Monoclinic La2TlCoO6 from first principles

The starting structure is that of NaSm2IrO6 (P21/c), with Ir replaced by Co, Sm replaced by La, and Na replaced by Tl.

Method
VASP relaxed the atoms and the lattice in PBE+U, with PBE PAW potentials (O, Co, La, Tl_d), a 520 eV cutoff, Gaussian smearing of 0.05 eV, U = 3.32 eV on Co d and 5×4×3 k-points along the computed cell's own vectors. r2SCAN was run once at that geometry, with no U, from the same starting spins. The spins are collinear and spin–orbit coupling is left out, so no moment has an orbital part. An atom's moment is the part within a sphere round it, so the atoms' moments needn't add up to the cell's. In a test, such moments on V to Ni lay typically 0.2 to 0.4 μB from measured ordered moments. In a test, a search of spin orders like the one below ended with antiparallel spins for three in four known antiferromagnets, and with parallel ones for seven in eight ferromagnets.

Computing times, on virtual CPUs of a shared Intel Xeon server
Method | k-points | Work | Runs | Total CPU time
PBE+U (VASP) | 5×4×3 | 1 cell of 20 atoms, relaxed | 13 | 17 h
r2SCAN (VASP) | 5×4×3 | 1 cell of 20 atoms, fixed geometry | 1 | 2.1 h
A total includes any relaxation, mostly from another method's geometry, and further runs for band edges, spin states, other properties or references, whose cells and meshes can differ.

The PBE+U formation energy is against the pure elements, each relaxed by the same method but with no U on Co. It includes the fitted corrections of Wang et al. (2021) that the Materials Project uses: −0.687 eV for each O and −1.638 eV for each Co. In a test on known compounds, such values lay typically 0.05 eV per atom from measured enthalpies, and over 0.18 in one case of ten. It doesn't show whether the crystal is stable against other compounds.

Structure
The crystal is monoclinic (P21/c). Its 20-atom cell in fractional coordinates:
a, b, c = 5.662, 6.003, 10.097 Å; α, β, γ = 90°, 125.29°, 90°
O 0.7486 0.7052 0.5655
O 0.2514 0.2052 0.9345
O 0.2514 0.2948 0.4345
O 0.7486 0.7948 0.0655
O 0.6203 0.046 0.7372
O 0.3797 0.546 0.7628
O 0.3797 0.954 0.2628
O 0.6203 0.454 0.2372
O 0.8309 0.3284 0.054
O 0.1691 0.8284 0.446
O 0.1691 0.6716 0.946
O 0.8309 0.1716 0.554
Co 0.5 0.5 0
Co 0.5 0 0.5
La 0.7667 0.0649 0.2491
La 0.2333 0.5649 0.2509
La 0.7667 0.4351 0.7491
La 0.2333 0.9351 0.7509
Tl 0 0.5 0.5
Tl 0 0 0

Spin moments in μB, in the same order of atoms:
PBE+U: −0.07 0.07 −0.07 0.07 −0.05 0.05 −0.05 0.05 0.16 −0.16 0.16 −0.16 3.04 −3.04 0.00 0.00 0.00 0.00 −0.01 0.01
r2SCAN: −0.07 0.07 −0.07 0.07 −0.05 0.05 −0.05 0.05 0.19 −0.19 0.19 −0.19 3.00 −3.00 0.00 0.00 0.00 0.00 −0.01 0.01

Results
Property | Method and value
Net spin moment of the 20-atom cell | PBE+U gives 0.00 μB, r2SCAN gives 0.00 μB
Formation energy | PBE+U gives −2.500 eV/atom
Volume | PBE+U gives 14.01 Å³ per atom

In PBE+U the state given has antiparallel spins that cancel, and a gap at the computed k-points. Its spins started with sizes of 4 μB on Co. The crystal was first relaxed from a start with parallel spins, and one other pattern of signs was then tried at that geometry. That lay 20 meV per atom of Co below the first state, so it was relaxed in its turn and is the one given. The first had parallel spins, with a net moment of 8.00 μB for this cell. An order that wasn't tried may lie lower. The same was done from low starting moments on Co, which ended 11 meV per atom higher, with no moment on Co. The relaxation kept the symmetry of the atoms and their starting spins. Any distortions of under 0.02 Å were then averaged out.